Hexagonal MgTiN2 from first principles

This crystal was derived from CuMoN2 (P63/mmc; itself made from MgMoN2 by substitution) by replacing Mo by Ti, then replacing Cu by Mg.

Method
VASP relaxed the cell in PBEsol, with PBE PAW potentials (N, Mg, Ti_sv), a 520 eV cutoff, Gaussian smearing of 0.1 eV. A copy was also relaxed with the machine-learned potential SevenNet-l3i5.

Computing times, on virtual CPUs of a shared server
Method | k-points | One run
PBEsol (VASP) | 15×15×4 | 1.8 min on 1 CPU
SevenNet-l3i5 | n/a | 1 s on 1 CPU
One run is the wall time to compute the 8-atom cell from scratch, at fixed geometry with those k-points, plus any analysis of its bands, orbitals and charges, which differs between methods.

The density of states is a broadened average over interpolated bands, and can be 20% or more from the value at the Fermi level itself. The orbitals' densities at the program's own Fermi level add up to more than the PBEsol density of states. Two such values in three are over 10% too low, and some by half.

Structure
The crystal is hexagonal (P63/mmc). Its primitive cell in extended XYZ format, in Å:
8
Lattice="2.952 0 0 -1.476 2.5565 0 0 0 10.2798" pbc="T T T"
N 0 1.704 1.35
N 0 1.704 3.79
N 1.476 0.852 6.49
N 1.476 0.852 8.929
Mg 0 0 0
Mg 0 0 5.14
Ti 1.476 0.852 2.57
Ti 0 1.704 7.71

Properties
Method | Formation energy (eV/atom) | Volume per atom (Å³) | Density of states at E_F (states/eV per atom)
PBEsol | −1.313 | 9.70 | 0.10
SevenNet-l3i5 | −1.195 | 10.11 | n/a

It has no band gap in PBEsol, and the states at the Fermi level are mainly Ti d and N p.

Stability
At 0 K, SevenNet-l3i5 finds it unstable, with imaginary vibration at the zone centre (down to 46i cm⁻¹).